LaAgMg5 (P4/mmm)

This crystal was modelled from LaAgIn5 (P4/mmm) by replacing In by Mg.

How was it computed?
Structure relaxed by r2SCAN in our DFT code. Relaxed separately: the hybrid HSE06 (our DFT code), PBEsol (our DFT code) and the machine-learned potential PET-OMAD-S.

Computing times, on virtual CPUs of a shared AMD EPYC server
Method | k-points | One run
r2SCAN (our DFT code) | 7×7×5 | 31 s on 1 CPU
r2SCAN (VASP) | 7×7×5 | not given
PBEsol (our DFT code) | 7×7×5 | 16 s on 1 CPU
r2SCAN+SOC (our DFT code) | 7×7×5 | 57 s on 1 CPU
HSE06 (our DFT code) | 6×6×4 | 35 s on 4 CPUs
HSEsol (our DFT code) | 6×6×4 | 33 s on 4 CPUs
PET-OMAD-S | n/a | under 1 s on 1 CPU
One run is the wall time to compute the 7-atom cell from scratch, at fixed geometry with those k-points, plus any analysis of its bands, orbitals and charges, which differs between methods.

HSE06 tends to make a metal's bands too wide and its moments too large, so a GGA is often nearer to measurement. The density of states is a broadened average over interpolated bands, and can be 20% or more from the value at the Fermi level itself.

Where are the atoms?
Tetragonal, P4/mmm (No. 123), with a = 4.769 Å, c = 7.875 Å
Ag 1b (0, 0, 1/2)
Mg 1c (1/2, 1/2, 0), 4i (0, 1/2, 0.305)
La 1a (0, 0, 0)

What is known of its stability?
At 0 K, r2SCAN finds no imaginary vibration at the zone centre, though PET-OMAD-S finds it unstable, with imaginary vibration in a supercell of 56 atoms (down to 45i cm⁻¹).

What does the calculation predict?
Formation energy (eV/atom): r2SCAN gives −0.062, HSE06 gives −0.096, PBEsol gives −0.072, PET-OMAD-S gives −0.064
Volume per atom (Å³): r2SCAN gives 25.58, HSE06 gives 25.83, PBEsol gives 24.90, PET-OMAD-S gives 24.91
Bulk modulus (GPa): HSE06 gives 38, PBEsol gives 41, PET-OMAD-S gives 39
Density of states within 0.4 eV of E_F (states/eV per atom): r2SCAN gives 0.71, HSE06 gives 0.65, PBEsol gives 0.74
Shear modulus (GPa): PBEsol gives 17, PET-OMAD-S gives 20
Debye temperature from elasticity (K): PBEsol gives 248, PET-OMAD-S gives 272

It has no band gap in r2SCAN, and the states at the Fermi level are mainly La d and Mg p. It has none in HSE06 or HSEsol either.